LaLuFe2O6 (R32)

This crystal was modelled from LaBiAl2O6 (R32; itself made from LaAlO3 by substitution) by replacing Al by In, then replacing Bi by Lu, then replacing In by Fe.

Structure relaxed by PBEsol in our DFT code. Also run on that structure: r2SCAN (VASP) and the hybrid HSE03 (our DFT code). Relaxed separately: the machine-learned potential MACE-MPA-0.

Computing times, on virtual CPUs of a shared Intel Xeon (Granite Rapids) server
Method | k-points | One run
PBEsol (our DFT code) | 7×7×7 | 2.2 min on 2 CPUs
r2SCAN (VASP) | 7×7×7 | not given
HSE03 (our DFT code) | 4×4×4 | 3.6 min on 4 CPUs
MACE-MPA-0 | n/a | under 1 s on 1 CPU
One run is the wall time to compute the 10-atom cell from scratch, at fixed geometry with those k-points, plus any analysis of its bands, orbitals and charges, which differs between methods.

A machine-learned potential finds that this structure, once disturbed, distorts and gains at least 61 meV per atom. The density of states is a broadened average over interpolated bands, and can be 20% or more from the value at the Fermi level itself. PBEsol often misses the gap of magnetic compounds like this one. Bulk LaLuFe2O6 was computed with parallel spins. At its relaxed geometry under PBEsol, the lower of two antiparallel starts ends about 95 meV per magnetic atom higher, and no other order was tried.

The crystal is trigonal (R32). Its primitive cell in POSCAR format:
LaLuFe2O6
1.0
0 3.113 4.2672
-2.696 -1.5565 4.2672
2.696 -1.5565 4.2672
O Fe La Lu
6 2 1 1
Direct
0.5578 0 0.4422
0 0.4422 0.5578
0.4422 0.5578 0
0.9065 0.5 0.0935
0.0935 0.9065 0.5
0.5 0.0935 0.9065
0.7493 0.7493 0.7493
0.2507 0.2507 0.2507
0 0 0
0.5 0.5 0.5

Property | Method and value
Formation energy (eV/atom) | PBEsol gives −2.400
Spin moment per atom (μB) | PBEsol gives 0.58, r2SCAN gives 0.86, HSE03 gives 1.00
Volume per atom (Å³) | PBEsol gives 10.74, MACE-MPA-0 gives 12.01
Density of states at E_F (states/eV per atom) | PBEsol gives 0.54, r2SCAN gives 0.35

It has no band gap in PBEsol, and the states at the Fermi level are mainly Fe d.

At 0 K, MACE-MPA-0 finds it unstable, with imaginary vibration at the zone centre (down to 118i cm⁻¹).